Orthorhombic ZrCr2B4 from first principles

ZrCr2B4 was derived from TaCr2B4 (Immm) by replacing Ta by Zr.

How was it computed?
r2SCAN: meta-GGA DFT (VASP), gave the structure
PBEsol: plane-wave DFT (VASP), relaxed for itself
RPA@r2SCAN: random-phase approximation (VASP), at the r2SCAN geometry
MACE-MPA-0: machine-learned potential, relaxed for itself

Computing times, on virtual CPUs of a shared Intel Xeon server
Method | k-points | One run
r2SCAN (VASP) | 13×13×13 | not given
PBEsol (VASP) | 13×13×13 | not given
RPA@r2SCAN (VASP) | n/a | not given
MACE-MPA-0 | n/a | under 1 s on 1 CPU
PBEsol+DMFT (w2dynamics) | 12×12×12 | 10 min on 8 CPUs
One run is the wall time to compute the 7-atom cell from scratch, at fixed geometry with those k-points, plus any analysis of its bands, orbitals and charges, which differs between methods. The RPA's time for a cell covers about twenty starts of its program, on the primitive cell and several k-meshes, which count as one run. DMFT's k-points and times are for primitive cells, which can have fewer atoms, and one run covers its bands and all the iterations of its loop.

The properties listed below are for a state with no moment on Cr. The RPA's numerical error is about 5 meV per atom in a crystal with a clear gap and 15 in one without, or at times three times that, so it doesn't resolve smaller differences. Its formation energies count from magnetic elements whose own energies can be 0.1 to 0.2 eV per atom off. The density of states is a broadened average over interpolated bands, and can be 20% or more from the value at the Fermi level itself. A review of the runs doubts the density of states, as the average over energy may be far from the value at the Fermi level itself, and can even change the other way.

Where are the atoms?
data_ZrCr2B4
_symmetry_space_group_name_H-M 'Immm'
_symmetry_Int_Tables_number 71
_cell_length_a 3.045
_cell_length_b 3.192
_cell_length_c 13.263
_cell_angle_alpha 90
_cell_angle_beta 90
_cell_angle_gamma 90
loop_
_atom_site_label
_atom_site_fract_x
_atom_site_fract_y
_atom_site_fract_z
B1 0 0 0.423
B2 0 0.5 0.1458
Cr1 0.5 0 0.1896
Zr1 0 0 0

What is known of its stability?
At 0 K, MACE-MPA-0 finds no imaginary vibration in a supercell of 28 atoms.

What does the calculation predict?
Method | Formation energy (eV/atom) | Volume per atom (Å³) | Bulk modulus (GPa) | Density of states at E_F (states/eV per atom)
r2SCAN | −0.485 | 9.21 | n/a | 0.63
PBEsol | −0.613 | 9.07 | n/a | 0.68
RPA@r2SCAN | −0.586 | n/a | n/a | n/a
MACE-MPA-0 | −0.591 | 9.32 | 271 | n/a

It has no band gap in r2SCAN, and the states at the Fermi level are mainly Cr d. Dynamical mean-field theory (PBEsol+DMFT in w2dynamics; U = 4.5 eV and J = 0.7 eV on Cr d) describes the paramagnet at 600 K. Such results depend on U and J. The paramagnet is a Fermi liquid. It has a mass enhancement of 1.5 and no large unscreened d moment.